Relaxed structures: ScHfCo2

Films of ScHfCo2 with (110) faces were cut to different thicknesses. Each has the bulk's composition, and bare surfaces. The in-plane lattice was held at the bulk's, and all atoms relaxed.

ScHfCo2 (Fm-3m), spin-polarized, relaxed in PBE (VASP):
{"group": "Fm-3m", "cell": {"a": 6.287}, "sites": [["Co", "8c", 0.25, 0.25, 0.25], ["Hf", "4b", 0, 0, 0.5], ["Sc", "4a", 0, 0, 0]]}

The (110) surface of ScHfCo2 (Fm-3m), 4.4 Å film, spin-polarized, relaxed in PBE (VASP):
8
Lattice="4.4453 0 0 0 6.2866 0 0 0 15.2227" pbc="T T F"
Sc 2.223 3.143 6.352
Hf 2.223 0 6.592
Co 0 1.471 6.796
Co 0 4.815 6.796
Co 2.223 1.672 8.427
Co 2.223 4.614 8.427
Hf 0 3.143 8.631
Sc 0 0 8.871

The (110) surface of ScHfCo2 (Fm-3m), 6.7 Å film, spin-polarized, relaxed in PBE (VASP):
12
Lattice="4.4453 0 0 0 6.2866 0 0 0 17.4453" pbc="T T F"
Sc 2.223 3.143 6.393
Hf 2.223 0 6.58
Co 0 1.532 6.706
Co 0 4.755 6.706
Sc 0 0 8.723
Co 2.223 1.579 8.723
Hf 0 3.143 8.723
Co 2.223 4.707 8.723
Co 0 1.532 10.739
Co 0 4.755 10.739
Hf 2.223 0 10.865
Sc 2.223 3.143 11.052

The (110) surface of ScHfCo2 (Fm-3m), 8.9 Å film, spin-polarized, relaxed in PBE (VASP):
16
Lattice="4.4453 0 0 0 6.2866 0 0 0 19.668" pbc="T T F"
Sc 2.223 3.143 6.374
Hf 2.223 0 6.573
Co 0 1.511 6.745
Co 0 4.775 6.745
Co 2.223 1.57 8.665
Hf 0 3.143 8.679
Co 2.223 4.716 8.665
Sc 0 0 8.781
Sc 2.223 3.143 10.887
Hf 2.223 0 10.989
Co 0 1.573 11.003
Co 0 4.714 11.003
Co 2.223 1.632 12.923
Co 2.223 4.655 12.923
Hf 0 3.143 13.095
Sc 0 0 13.294
